Relaxed structures: Ca4Sc6O13

In Ca4Sc6O13, a fraction x of the Sc atoms was replaced by Ga. Every composition used one cell of 23 atoms with 6 of these sites, and the atoms and the lattice relaxed.

Ca4Sc6O13 (I-43m), relaxed in r2SCAN:
{"group": "I-43m", "cell": {"a": 9.377}, "sites": [["Ca", "8c", 0.146, 0.146, 0.854], ["O", "2a", 0, 0, 0], ["O", "24g", 0.1143, 0.3698, 0.3698], ["Sc", "12d", 0, 0.25, 0.5]]}

Ca4Sc4Ga2O13 (I-42m), relaxed in PBEsol:
{"group": "I-42m", "cell": {"a": 9.146, "c": 9.332}, "sites": [["Ca", "8i", 0.1442, 0.1442, 0.1517], ["Ga", "4d", 0, 0.5, 0.25], ["O", "2a", 0, 0, 0], ["O", "8i", 0.1361, 0.1361, 0.3922], ["O", "16j", 0.1135, 0.3783, 0.6374], ["Sc", "8g", 0, 0.2604, 0.5]]}

Ca4Sc2Ga4O13 (I-42m), relaxed in PBEsol:
{"group": "I-42m", "cell": {"a": 9.141, "c": 9.0}, "sites": [["Ca", "8i", 0.1498, 0.1498, 0.8558], ["Ga", "8g", 0, 0.2407, 0.5], ["O", "2a", 0, 0, 0], ["O", "8i", 0.1291, 0.1291, 0.6101], ["O", "16j", 0.1063, 0.3562, 0.3707], ["Sc", "4d", 0, 0.5, 0.25]]}

Ca4ScGa5O13 (I-4), relaxed in PBEsol (doubtful: the cells may differ in a second way, such as a distortion that only some of them made, so their differences needn't come from the stated change):
{"group": "I-4", "cell": {"a": 8.88, "c": 8.9}, "sites": [["Ca", "8g", 0.1216, 0.8284, 0.1488], ["Ga", "2c", 0, 0.5, 0.25], ["Ga", "8g", 0.0325, 0.754, 0.4953], ["O", "2a", 0, 0, 0], ["O", "8g", 0.0739, 0.3262, 0.3347], ["O", "8g", 0.1124, 0.3669, 0.8918], ["O", "8g", 0.1148, 0.1565, 0.6083], ["Sc", "2d", 0, 0.5, 0.75]]}

Ca4Ga6O13 (I-43m), relaxed in r2SCAN:
{"group": "I-43m", "cell": {"a": 8.99}, "sites": [["Ca", "8c", 0.1498, 0.1498, 0.8502], ["Ga", "12d", 0, 0.25, 0.5], ["O", "2a", 0, 0, 0], ["O", "24g", 0.1013, 0.3628, 0.3628]]}
